Relaxed structures: TiTa3

One point defect at a time was put into TiTa3: Ti vacancy; Ta vacancy (next to 8 Ta); Ta vacancy (next to 4 Ta and 4 Ti). The perfect cell has 32 atoms. Its lattice was held, and the atoms relaxed.

TiTa3 (P4/mmm), relaxed in r2SCAN:
{"group": "P4/mmm", "cell": {"a": 4.654, "c": 3.277}, "sites": [["Ta", "1c", 0.5, 0.5, 0], ["Ta", "2e", 0, 0.5, 0.5], ["Ti", "1a", 0, 0, 0]]}

A neutral Ti vacancy in TiTa3 (P4/mmm), 32-atom cell, relaxed in r2SCAN:
{"group": "I4/mmm", "cell": {"a": 9.308, "c": 13.109}, "sites": [["Ta", "8f", 0.25, 0.25, 0.25], ["Ta", "8h", 0.2438, 0.2438, 0.5], ["Ta", "16n", 0, 0.2309, 0.1184], ["Ta", "16n", 0, 0.2563, 0.3739], ["Ti", "2b", 0, 0, 0.5], ["Ti", "4c", 0, 0.5, 0], ["Ti", "4d", 0, 0.5, 0.25], ["Ti", "4e", 0, 0, 0.2647]]}

A neutral Ti vacancy in TiTa3 (P4/mmm), 32-atom cell, relaxed in PBEsol:
{"group": "I4/mmm", "cell": {"a": 9.233, "c": 12.999}, "sites": [["Ta", "8f", 0.25, 0.25, 0.25], ["Ta", "8h", 0.2441, 0.2441, 0.5], ["Ta", "16n", 0, 0.2318, 0.119], ["Ta", "16n", 0, 0.2566, 0.374], ["Ti", "2b", 0, 0, 0.5], ["Ti", "4c", 0, 0.5, 0], ["Ti", "4d", 0, 0.5, 0.25], ["Ti", "4e", 0, 0, 0.2644]]}

A neutral Ta vacancy (next to 8 Ta) in TiTa3 (P4/mmm), 32-atom cell, relaxed in r2SCAN:
{"group": "I4/mmm", "cell": {"a": 9.308, "c": 13.109}, "sites": [["Ta", "2b", 0, 0, 0.5], ["Ta", "4c", 0, 0.5, 0], ["Ta", "4d", 0, 0.5, 0.25], ["Ta", "4e", 0, 0, 0.2557], ["Ta", "16n", 0, 0.2333, 0.1151], ["Ta", "16n", 0, 0.2533, 0.3723], ["Ti", "8f", 0.25, 0.25, 0.25], ["Ti", "8h", 0.2394, 0.2394, 0.5]]}

A neutral Ta vacancy (next to 8 Ta) in TiTa3 (P4/mmm), 32-atom cell, relaxed in PBEsol:
{"group": "I4/mmm", "cell": {"a": 9.233, "c": 12.999}, "sites": [["Ta", "2b", 0, 0, 0.5], ["Ta", "4c", 0, 0.5, 0], ["Ta", "4d", 0, 0.5, 0.25], ["Ta", "4e", 0, 0, 0.2544], ["Ta", "16n", 0, 0.2346, 0.1151], ["Ta", "16n", 0, 0.2533, 0.3716], ["Ti", "8f", 0.25, 0.25, 0.25], ["Ti", "8h", 0.2394, 0.2394, 0.5]]}

A neutral Ta vacancy (next to 4 Ta and 4 Ti) in TiTa3 (P4/mmm), 32-atom cell, relaxed in r2SCAN:
{"group": "Immm", "cell": {"a": 9.308, "b": 9.308, "c": 13.109}, "sites": [["Ta", "2a", 0, 0, 0], ["Ta", "2b", 0, 0.5, 0.5], ["Ta", "2d", 0, 0.5, 0], ["Ta", "4i", 0, 0, 0.242], ["Ta", "4j", 0, 0.5, 0.2431], ["Ta", "8k", 0.25, 0.25, 0.25], ["Ta", "8l", 0, 0.244, 0.3799], ["Ta", "8l", 0, 0.2508, 0.1264], ["Ta", "8n", 0.2415, 0.2382, 0], ["Ti", "8m", 0.2268, 0, 0.3859], ["Ti", "8m", 0.2419, 0.5, 0.3703]]}

A neutral Ta vacancy (next to 4 Ta and 4 Ti) in TiTa3 (P4/mmm), 32-atom cell, relaxed in PBEsol:
{"group": "Immm", "cell": {"a": 9.233, "b": 9.233, "c": 12.999}, "sites": [["Ta", "2a", 0, 0, 0], ["Ta", "2b", 0, 0.5, 0.5], ["Ta", "2d", 0, 0.5, 0], ["Ta", "4i", 0, 0, 0.2426], ["Ta", "4j", 0, 0.5, 0.2438], ["Ta", "8k", 0.25, 0.25, 0.25], ["Ta", "8l", 0, 0.2439, 0.3794], ["Ta", "8l", 0, 0.2513, 0.1262], ["Ta", "8n", 0.2427, 0.2385, 0], ["Ti", "8m", 0.2287, 0, 0.3855], ["Ti", "8m", 0.2429, 0.5, 0.3702]]}
